Relaxed structures: Sr2BiTaO6

Hydrostatic pressure was applied to Sr2BiTaO6. The atoms and the lattice relaxed at each pressure.

Sr2BiTaO6 (Amm2), relaxed in PBEsol (Quantum ESPRESSO) (doubtful):
{"group": "Amm2", "cell": {"a": 8.13, "b": 6.154, "c": 6.619}, "sites": [["Bi", "2b", 0.5, 0, 0.508], ["O", "4c", 0.2161, 0, 0.4421], ["O", "4d", 0, 0.2407, 0.7119], ["O", "4e", 0.5, 0.2203, 0.2164], ["Sr", "4c", 0.2626, 0, 0.0836], ["Ta", "2a", 0, 0, 0.5441]]}

Sr2BiTaO6 (Amm2), at 1.5 GPa, relaxed in PBEsol (Quantum ESPRESSO) (doubtful):
{"group": "Amm2", "cell": {"a": 8.106, "b": 6.169, "c": 6.399}, "sites": [["Bi", "2b", 0.5, 0, 0.5094], ["O", "4c", 0.2175, 0, 0.4416], ["O", "4d", 0, 0.2377, 0.7221], ["O", "4e", 0.5, 0.2165, 0.2193], ["Sr", "4c", 0.2634, 0, 0.0703], ["Ta", "2a", 0, 0, 0.5437]]}

Sr2BiTaO6 (Amm2), at 3 GPa, relaxed in PBEsol (Quantum ESPRESSO) (doubtful):
{"group": "Amm2", "cell": {"a": 8.076, "b": 6.198, "c": 6.218}, "sites": [["Bi", "2b", 0.5, 0, 0.5106], ["O", "4c", 0.2184, 0, 0.4417], ["O", "4d", 0, 0.2336, 0.7341], ["O", "4e", 0.5, 0.2119, 0.2174], ["Sr", "4c", 0.2636, 0, 0.0587], ["Ta", "2a", 0, 0, 0.5453]]}

Sr2BiTaO6 (Amm2), at 4.5 GPa, relaxed in PBEsol (Quantum ESPRESSO) (doubtful):
{"group": "Amm2", "cell": {"a": 8.049, "b": 6.23, "c": 6.062}, "sites": [["Bi", "2b", 0.5, 0, 0.5113], ["O", "4c", 0.219, 0, 0.4422], ["O", "4d", 0, 0.2294, 0.7463], ["O", "4e", 0.5, 0.2074, 0.2134], ["Sr", "4c", 0.2634, 0, 0.0485], ["Ta", "2a", 0, 0, 0.5476]]}
